Relaxed structures: SnSi7

In SnSi7, every Sn atom was replaced by C or Ge. Each began in the structure of SnSi7, and the atoms and the lattice relaxed within its symmetry.

SnSi7 (R3m), relaxed in BEEF-vdW (VASP):
{"group": "R3m", "cell": {"a": 3.963, "c": 39.044}, "sites": [["Si", "3a", 0, 0, 0.0574], ["Si", "3a", 0, 0, 0.3109], ["Si", "3a", 0, 0, 0.3716], ["Si", "3a", 0, 0, 0.5642], ["Si", "3a", 0, 0, 0.6249], ["Si", "3a", 0, 0, 0.8182], ["Si", "3a", 0, 0, 0.8783], ["Sn", "3a", 0, 0, 0.1246]]}

CSi7 (R3m), relaxed in BEEF-vdW (VASP):
{"group": "R3m", "cell": {"a": 3.689, "c": 36.442}, "sites": [["C", "3a", 0, 0, 0.8767], ["Si", "3a", 0, 0, 0.1299], ["Si", "3a", 0, 0, 0.1944], ["Si", "3a", 0, 0, 0.375], ["Si", "3a", 0, 0, 0.4397], ["Si", "3a", 0, 0, 0.6203], ["Si", "3a", 0, 0, 0.6847], ["Si", "3a", 0, 0, 0.9294]]}

GeSi7 (R3m), relaxed in BEEF-vdW (VASP):
{"group": "R3m", "cell": {"a": 3.886, "c": 38.081}, "sites": [["Ge", "3a", 0, 0, 0.875], ["Si", "3a", 0, 0, 0.1243], ["Si", "3a", 0, 0, 0.1862], ["Si", "3a", 0, 0, 0.375], ["Si", "3a", 0, 0, 0.4371], ["Si", "3a", 0, 0, 0.6257], ["Si", "3a", 0, 0, 0.6879], ["Si", "3a", 0, 0, 0.9387]]}

GeSi7 (R3m), held on the lattice of SnSi7, relaxed in BEEF-vdW (VASP):
{"group": "R3m", "cell": {"a": 3.963, "c": 39.034}, "sites": [["Ge", "3a", 0, 0, 0.1251], ["Si", "3a", 0, 0, 0.0613], ["Si", "3a", 0, 0, 0.3121], ["Si", "3a", 0, 0, 0.3741], ["Si", "3a", 0, 0, 0.5629], ["Si", "3a", 0, 0, 0.6249], ["Si", "3a", 0, 0, 0.8139], ["Si", "3a", 0, 0, 0.8757]]}
